Relaxed structures: InAl2P3

In InAl2P3, every P atom was replaced by As or Sb. Each began in the structure of InAl2P3, and the atoms and the lattice relaxed within its symmetry.

InAl2As3 (Imm2), relaxed in PBE (CP2K):
{"group": "Imm2", "cell": {"a": 4.163, "b": 12.487, "c": 5.894}, "sites": [["Al", "4d", 0, 0.331, 0], ["As", "2b", 0, 0.5, 0.2215], ["As", "4d", 0, 0.1755, 0.2638], ["In", "2a", 0, 0, 0.0008]]}

InAl2As3 (Imm2), held on the lattice of InAl2P3, relaxed in PBEsol (VASP):
{"group": "Imm2", "cell": {"a": 3.96, "b": 11.872, "c": 5.6}, "sites": [["Al", "4d", 0, 0.3313, 0.0013], ["As", "2b", 0, 0.5, 0.7773], ["As", "4d", 0, 0.1754, 0.7365], ["In", "2a", 0, 0, 0.9971]]}

InAl2As3 (Imm2), held on the lattice of InAl2P3, relaxed in PBE (CP2K):
{"group": "Imm2", "cell": {"a": 3.995, "b": 11.987, "c": 5.66}, "sites": [["Al", "4d", 0, 0.3311, 0.9988], ["As", "2b", 0, 0.5, 0.2203], ["As", "4d", 0, 0.1762, 0.2644], ["In", "2a", 0, 0, 0.0031]]}
